Relaxed structures: MgCdTe2

In MgCdTe2, one Cd atom in 12 (site 1 of 2) was replaced by Zn or Sb. All runs used one cell of 48 atoms, in which the atoms and the lattice relaxed.

MgCdTe2 (Cm), relaxed in HSE06:
{"group": "Cm", "cell": {"a": 15.278, "b": 4.612, "c": 7.964, "beta": 100.09}, "sites": [["Cd", "2a", 0.25, 0, 0.7527], ["Cd", "2a", 0.4989, 0, 0.4996], ["Mg", "2a", 0.0002, 0, 0.0006], ["Mg", "2a", 0.2491, 0.5, 0.249], ["Te", "2a", 0.1862, 0, 0.0674], ["Te", "2a", 0.1878, 0.5, 0.5601], ["Te", "2a", 0.435, 0.5, 0.308], ["Te", "2a", 0.4391, 0, 0.8177]]}

MgCdTe2 (Cm), relaxed in HSEsol:
{"group": "Cm", "cell": {"a": 15.127, "b": 4.569, "c": 7.875, "beta": 100.18}, "sites": [["Cd", "2a", 0.2497, 0, 0.752], ["Cd", "2a", 0.4991, 0, 0.5], ["Mg", "2a", 0, 0, 0], ["Mg", "2a", 0.2495, 0.5, 0.2495], ["Te", "2a", 0.1865, 0, 0.0665], ["Te", "2a", 0.1875, 0.5, 0.5613], ["Te", "2a", 0.4359, 0.5, 0.3096], ["Te", "2a", 0.4383, 0, 0.8164]]}

Zn substituting for Cd (site 1 of 2) in MgCdTe2 (Cm), 1 in 12, relaxed in HSE06:
48
Lattice="-6.2263 6.8982 -7.8208 6.2263 6.8982 7.8208 9.012 -6.8982 -7.8187" pbc="T T T"
Cd 2.114 2.309 -11.73
Te 2.852 0 -10.247
Te 2.799 4.606 -10.202
Mg 5.612 0 -9.784
Mg 5.555 4.603 -9.757
Te -1.374 4.585 -8.363
Te 6.283 -2.302 -8.347
Te 6.283 2.302 -8.347
Mg 1.409 0 -7.845
Mg 1.365 4.614 -7.795
Mg 9 6.898 -7.809
Te 9.712 -4.591 -6.399
Te 9.693 0 -6.391
Te 2.066 2.299 -6.397
Te 9.712 4.591 -6.399
Te 1.984 6.898 -6.278
Cd 4.86 -2.3 -5.89
Cd 4.86 2.3 -5.89
Cd -2.731 4.619 -5.868
Cd 4.805 6.898 -5.867
Te 5.533 0 -4.378
Te 5.54 4.599 -4.38
Te -1.94 6.898 -4.362
Te 5.54 9.197 -4.38
Cd 8.33 0 -3.903
Cd 0.714 2.327 -3.903
Cd 8.34 4.589 -3.909
Zn 0.711 6.898 -3.912
Te 1.384 4.712 -2.49
Te 1.384 9.085 -2.49
Te 1.399 0 -2.409
Te 9.026 2.292 -2.381
Mg 4.138 4.619 -1.966
Mg 4.138 9.177 -1.966
Mg 4.152 0 -1.948
Mg 11.782 2.295 -1.937
Te 12.473 0 -0.499
Te 4.852 2.313 -0.542
Te 4.885 6.898 -0.532
Mg 7.591 2.284 0.026
Mg 0.022 4.61 -0.034
Mg 0.022 9.186 -0.034
Te 8.292 4.599 1.423
Cd 3.476 6.898 1.933
Cd 3.496 2.279 1.952
Te 4.141 4.598 3.449
Te 4.141 9.198 3.449
Cd 6.94 4.572 3.918

Zn substituting for Cd (site 1 of 2) in MgCdTe2 (Cm), 1 in 12, relaxed in PBEsol:
48
Lattice="-6.1799 6.8464 -7.7592 6.1799 6.8464 7.7592 8.9434 -6.8464 -7.756" pbc="T T T"
Cd 2.094 2.292 -11.641
Te 2.821 0 -10.183
Te 2.763 4.571 -10.134
Mg 5.568 0 -9.712
Mg 5.506 4.568 -9.685
Te 6.23 -2.286 -8.271
Te 6.23 2.286 -8.271
Te -1.374 4.549 -8.29
Mg 1.403 0 -7.779
Mg 1.353 4.58 -7.726
Mg 8.928 6.846 -7.737
Te 9.654 -4.556 -6.331
Te 9.634 0 -6.324
Te 2.064 2.282 -6.332
Te 9.654 4.556 -6.331
Te 1.975 6.846 -6.209
Cd 4.829 -2.283 -5.838
Cd 4.829 2.283 -5.838
Cd -2.702 4.586 -5.816
Cd 4.767 6.846 -5.814
Te 5.498 0 -4.353
Te 5.506 4.565 -4.355
Te 5.506 9.128 -4.355
Te -1.911 6.846 -4.338
Cd 8.264 0 -3.875
Cd 0.708 2.31 -3.874
Cd 8.274 4.555 -3.882
Zn 0.701 6.846 -3.888
Te 1.356 4.684 -2.491
Te 1.356 9.009 -2.491
Te 1.371 0 -2.402
Te 8.943 2.275 -2.375
Mg 4.096 4.586 -1.956
Mg 4.096 9.106 -1.956
Mg 4.112 0 -1.937
Mg 11.686 2.278 -1.926
Te 12.367 0 -0.482
Te 4.806 2.298 -0.531
Te 4.844 6.846 -0.519
Mg 7.533 2.266 0.034
Mg 0.027 4.574 -0.029
Mg 0.027 9.118 -0.029
Te 8.244 4.565 1.427
Cd 3.478 2.26 1.944
Cd 3.456 6.846 1.922
Te 4.12 4.564 3.412
Te 4.12 9.129 3.412
Cd 6.888 4.536 3.885

Zn substituting for Cd (site 1 of 2) in MgCdTe2 (Cm), 1 in 12, relaxed in r2SCAN:
48
Lattice="-6.2237 6.896 -7.8161 6.2237 6.896 7.8161 9.009 -6.896 -7.8147" pbc="T T T"
Cd 2.114 2.31 -11.725
Te 2.854 0 -10.244
Te 2.796 4.606 -10.193
Mg 5.612 0 -9.779
Mg 5.551 4.602 -9.751
Te -1.376 4.583 -8.36
Te 6.283 -2.302 -8.343
Te 6.283 2.302 -8.343
Mg 1.411 0 -7.841
Mg 1.361 4.613 -7.786
Mg 8.995 6.896 -7.802
Te 9.712 -4.589 -6.396
Te 9.692 0 -6.387
Te 2.067 2.298 -6.394
Te 9.712 4.589 -6.396
Te 1.976 6.896 -6.265
Cd 4.86 -2.299 -5.888
Cd 4.86 2.299 -5.888
Cd -2.725 4.62 -5.863
Cd 4.798 6.896 -5.864
Te 5.53 0 -4.376
Te 5.539 4.598 -4.378
Te -1.928 6.896 -4.356
Te 5.539 9.194 -4.378
Cd 8.327 0 -3.902
Cd 0.714 2.328 -3.901
Cd 8.338 4.586 -3.909
Zn 0.711 6.896 -3.91
Te 1.38 4.719 -2.494
Te 1.38 9.073 -2.494
Te 1.394 0 -2.408
Te 9.02 2.29 -2.377
Mg 4.133 4.619 -1.967
Mg 4.133 9.173 -1.967
Mg 4.147 0 -1.948
Mg 11.775 2.294 -1.935
Te 12.466 0 -0.497
Te 4.848 2.313 -0.544
Te 4.886 6.896 -0.534
Mg 7.585 2.283 0.03
Mg 0.024 4.609 -0.034
Mg 0.024 9.183 -0.034
Te 8.29 4.598 1.422
Cd 3.478 6.896 1.93
Cd 3.499 2.276 1.953
Te 4.139 4.597 3.448
Te 4.139 9.195 3.448
Cd 6.937 4.568 3.916

Zn substituting for Cd (site 1 of 2) in MgCdTe2 (Cm), 1 in 12, relaxed in HSEsol:
48
Lattice="-6.16 6.8337 -7.7296 6.16 6.8337 7.7296 8.9276 -6.8337 -7.7367" pbc="T T T"
Cd 2.098 2.287 -11.603
Te 2.821 0 -10.147
Te 2.768 4.562 -10.102
Mg 5.56 0 -9.681
Mg 5.503 4.56 -9.656
Te -1.362 4.542 -8.262
Te 6.221 -2.281 -8.249
Te 6.221 2.281 -8.249
Mg 1.403 0 -7.755
Mg 1.357 4.571 -7.705
Mg 8.915 6.834 -7.722
Te 9.631 -4.548 -6.321
Te 9.612 0 -6.314
Te 2.06 2.277 -6.316
Te 9.631 4.548 -6.321
Te 1.975 6.834 -6.198
Cd 4.82 -2.279 -5.822
Cd 4.82 2.279 -5.822
Cd -2.695 4.577 -5.795
Cd 4.761 6.834 -5.799
Te 5.486 0 -4.34
Te 5.494 4.557 -4.342
Te -1.912 6.834 -4.321
Te 5.494 9.111 -4.342
Cd 8.248 0 -3.867
Cd 0.709 2.305 -3.861
Cd 8.258 4.546 -3.873
Zn 0.703 6.834 -3.873
Te 1.36 4.67 -2.477
Te 1.36 8.997 -2.477
Te 1.375 0 -2.394
Te 8.928 2.271 -2.372
Mg 4.092 4.576 -1.951
Mg 4.092 9.091 -1.951
Mg 4.108 0 -1.932
Mg 11.663 2.274 -1.926
Te 12.341 0 -0.492
Te 4.798 2.292 -0.532
Te 4.833 6.834 -0.522
Mg 7.517 2.263 0.025
Mg 0.025 4.566 -0.03
Mg 0.025 9.101 -0.03
Te 8.22 4.556 1.413
Cd 3.465 2.257 1.934
Cd 3.445 6.834 1.914
Te 4.106 4.555 3.4
Te 4.106 9.112 3.4
Cd 6.869 4.528 3.869

Sb substituting for Cd (site 1 of 2) in MgCdTe2 (Cm), 1 in 12, spin-polarized, relaxed in HSE06:
48
Lattice="-6.2771 6.9405 -7.8647 6.2771 6.9405 7.8647 9.0584 -6.9405 -7.841" pbc="T T T"
Cd 2.102 2.313 -11.765
Te 2.773 0 -10.259
Te 2.828 4.63 -10.282
Mg 5.529 0 -9.814
Mg 5.588 4.631 -9.823
Te 6.295 -2.307 -8.412
Te 6.295 2.307 -8.412
Te -1.303 4.648 -8.405
Mg 9.031 -2.323 -7.826
Mg 9.031 2.323 -7.826
Mg 1.454 4.708 -7.829
Te 2.097 2.326 -6.458
Te 9.706 -4.63 -6.409
Te 9.743 0 -6.427
Te 9.706 4.63 -6.409
Te 2.045 6.941 -6.306
Cd -2.821 4.557 -6.018
Cd 4.829 6.941 -5.958
Cd 4.897 -2.311 -5.92
Cd 4.897 2.311 -5.92
Te -2.37 6.941 -4.515
Te 5.587 0 -4.416
Te 5.588 4.635 -4.438
Te 5.588 9.246 -4.438
Cd 0.717 2.25 -3.997
Cd 8.395 0 -3.915
Cd 8.379 4.628 -3.9
Sb 0.352 6.941 -3.28
Te 1.442 0 -2.426
Te 9.105 2.311 -2.417
Te 1.536 4.399 -2.299
Te 1.536 9.482 -2.299
Mg 4.213 0 -1.974
Mg 11.865 2.309 -1.958
Mg 4.313 4.606 -1.964
Mg 4.313 9.275 -1.964
Te 12.584 0 -0.54
Te 4.974 2.293 -0.54
Te 4.91 6.941 -0.53
Mg 7.731 2.232 0.035
Mg 7.659 6.941 0.017
Te 8.374 4.615 1.407
Cd 3.456 2.383 1.847
Cd 3.482 6.941 1.936
Te 4.185 4.625 3.434
Te 4.185 9.256 3.434
Cd 6.994 4.69 3.867
Mg 6.27 6.941 7.846

Sb substituting for Cd (site 1 of 2) in MgCdTe2 (Cm), 1 in 12, spin-polarized, relaxed in PBEsol:
48
Lattice="-6.2312 6.8933 -7.7888 6.2312 6.8933 7.7888 8.9826 -6.8933 -7.7576" pbc="T T T"
Cd 2.085 2.304 -11.641
Te 2.746 0 -10.176
Te 2.776 4.607 -10.17
Mg 5.497 0 -9.738
Mg 5.526 4.602 -9.726
Te 6.235 -2.291 -8.329
Te 6.235 2.291 -8.329
Te -1.29 4.621 -8.323
Mg 8.96 -2.291 -7.763
Mg 8.96 2.291 -7.763
Mg 8.965 6.893 -7.753
Mg 1.442 4.706 -7.706
Te 2.095 2.312 -6.392
Te 9.633 -4.584 -6.331
Te 9.677 0 -6.346
Te 9.633 4.584 -6.331
Te 1.987 6.893 -6.099
Cd -2.803 4.516 -5.973
Cd 4.865 -2.292 -5.861
Cd 4.865 2.292 -5.861
Cd 4.769 6.893 -5.882
Te -2.343 6.893 -4.517
Te 5.549 0 -4.384
Te 5.561 4.603 -4.418
Te 5.561 9.184 -4.418
Cd 0.704 2.224 -3.975
Cd 8.323 0 -3.875
Cd 8.316 4.589 -3.852
Sb 0.308 6.893 -3.169
Te 1.402 0 -2.41
Te 9.008 2.286 -2.381
Te 1.536 4.342 -2.302
Te 1.536 9.445 -2.302
Mg 4.161 0 -1.962
Mg 4.296 4.574 -1.955
Mg 4.296 9.212 -1.955
Mg 11.758 2.291 -1.937
Te 12.46 0 -0.512
Te 4.941 2.272 -0.534
Te 4.865 6.893 -0.517
Mg 7.601 6.893 0.019
Mg 7.673 2.188 0.083
Te 8.326 4.581 1.397
Cd 3.428 2.377 1.816
Cd 3.46 6.893 1.925
Te 4.159 4.592 3.387
Te 4.159 9.194 3.387
Cd 6.936 4.669 3.814

Sb substituting for Cd (site 1 of 2) in MgCdTe2 (Cm), 1 in 12, spin-polarized, relaxed in r2SCAN:
48
Lattice="-6.2766 6.9415 -7.8578 6.2766 6.9415 7.8578 9.0555 -6.9415 -7.8324" pbc="T T T"
Cd 2.1 2.317 -11.748
Te 2.825 4.634 -10.265
Te 2.769 0 -10.248
Mg 5.525 0 -9.811
Mg 5.585 4.632 -9.812
Te 6.295 -2.306 -8.41
Te 6.295 2.306 -8.41
Te -1.297 4.648 -8.402
Mg 9.03 -2.324 -7.819
Mg 9.03 2.324 -7.819
Mg 1.454 4.713 -7.809
Te 2.1 2.324 -6.454
Te 9.702 -4.629 -6.398
Te 9.741 0 -6.422
Te 9.702 4.629 -6.398
Te 2.035 6.942 -6.272
Cd -2.821 4.552 -6.021
Cd 4.823 6.942 -5.953
Cd 4.901 -2.311 -5.917
Cd 4.901 2.311 -5.917
Te -2.378 6.942 -4.527
Te 5.587 0 -4.413
Te 5.589 4.636 -4.439
Te 5.589 9.247 -4.439
Cd 0.716 2.244 -3.999
Cd 8.394 0 -3.912
Cd 8.377 4.625 -3.89
Sb 0.327 6.942 -3.242
Te 1.44 0 -2.419
Te 9.101 2.308 -2.407
Te 1.54 4.385 -2.3
Te 1.54 9.498 -2.3
Mg 4.212 0 -1.972
Mg 11.861 2.31 -1.955
Mg 4.312 4.606 -1.966
Mg 4.312 9.277 -1.966
Te 12.58 0 -0.54
Te 4.979 2.293 -0.544
Te 4.907 6.942 -0.533
Mg 7.73 2.229 0.049
Mg 7.654 6.942 0.02
Te 8.376 4.617 1.404
Cd 3.455 2.389 1.836
Cd 3.482 6.942 1.934
Te 4.185 4.626 3.429
Te 4.185 9.257 3.429
Cd 6.993 4.698 3.859
Mg 6.267 6.942 7.847

Sb substituting for Cd (site 1 of 2) in MgCdTe2 (Cm), 1 in 12, spin-polarized, relaxed in HSEsol:
48
Lattice="-6.2107 6.8799 -7.7633 6.2107 6.8799 7.7633 8.968 -6.8799 -7.7442" pbc="T T T"
Cd 2.086 2.297 -11.613
Te 2.786 4.595 -10.153
Te 2.741 0 -10.144
Mg 5.479 0 -9.708
Mg 5.526 4.593 -9.704
Te 6.228 -2.286 -8.311
Te 6.228 2.286 -8.311
Te -1.284 4.61 -8.298
Mg 8.944 -2.299 -7.737
Mg 8.944 2.299 -7.737
Mg 1.444 4.682 -7.704
Te 2.09 2.306 -6.373
Te 9.618 -4.584 -6.32
Te 9.654 0 -6.343
Te 9.618 4.584 -6.32
Te 2.007 6.88 -6.142
Cd -2.788 4.51 -5.947
Cd 4.774 6.88 -5.872
Cd 4.855 -2.288 -5.849
Cd 4.855 2.288 -5.849
Te -2.338 6.88 -4.487
Te 5.537 0 -4.375
Te 5.545 4.592 -4.404
Te 5.545 9.167 -4.404
Cd 0.707 2.224 -3.955
Cd 8.307 0 -3.872
Cd 8.297 4.583 -3.849
Sb 0.328 6.88 -3.189
Te 1.411 0 -2.402
Te 8.996 2.285 -2.39
Te 1.526 4.341 -2.286
Te 1.526 9.419 -2.286
Mg 4.161 0 -1.957
Mg 11.737 2.287 -1.941
Mg 4.279 4.564 -1.95
Mg 4.279 9.195 -1.95
Te 12.439 0 -0.525
Te 4.926 2.27 -0.535
Te 4.854 6.88 -0.523
Mg 15.166 0 0.017
Mg 7.581 6.88 0.017
Mg 7.654 2.198 0.06
Te 8.3 4.574 1.39
Cd 3.423 2.369 1.816
Cd 3.448 6.88 1.913
Te 4.146 4.586 3.377
Te 4.146 9.174 3.377
Cd 6.918 4.656 3.808
